Relaxed structures: Sc2O2S

One point defect at a time was put into Sc2O2S: O vacancy; Sc vacancy. The perfect cell has 30 atoms. Its lattice was held, and the atoms relaxed.

A neutral Sc vacancy in Sc2O2S (P63/mmc), 30-atom cell, spin-polarized, relaxed in r2SCAN (VASP):
{"group": "P31m", "cell": {"a": 6.127, "c": 12.567}, "sites": [["O", "1a", 0, 0, 0.5767], ["O", "1a", 0, 0, 0.9345], ["O", "2b", "1/3", "2/3", 0.5744], ["O", "2b", "1/3", "2/3", 0.9348], ["O", "3c", 0, 0.6295, 0.4371], ["O", "3c", 0, 0.6663, 0.0631], ["S", "3c", 0, 0.3286, 0.2453], ["S", "3c", 0, 0.3352, 0.7541], ["Sc", "1a", 0, 0, 0.1044], ["Sc", "2b", "1/3", "2/3", 0.1038], ["Sc", "2b", "1/3", "2/3", 0.3985], ["Sc", "3c", 0, 0.6666, 0.894], ["Sc", "3c", 0, 0.6729, 0.5959]]}

A neutral Sc vacancy in Sc2O2S (P63/mmc), 30-atom cell, spin-polarized, relaxed in PBEsol (Quantum ESPRESSO):
{"group": "P31m", "cell": {"a": 6.068, "c": 12.438}, "sites": [["O", "1a", 0, 0, 0.5773], ["O", "1a", 0, 0, 0.934], ["O", "2b", "1/3", "2/3", 0.5741], ["O", "2b", "1/3", "2/3", 0.9343], ["O", "3c", 0, 0.6332, 0.4363], ["O", "3c", 0, 0.6663, 0.0635], ["S", "3c", 0, 0.3277, 0.2461], ["S", "3c", 0, 0.3353, 0.7535], ["Sc", "1a", 0, 0, 0.1047], ["Sc", "2b", "1/3", "2/3", 0.1043], ["Sc", "2b", "1/3", "2/3", 0.3986], ["Sc", "3c", 0, 0.6666, 0.894], ["Sc", "3c", 0, 0.6728, 0.596]]}
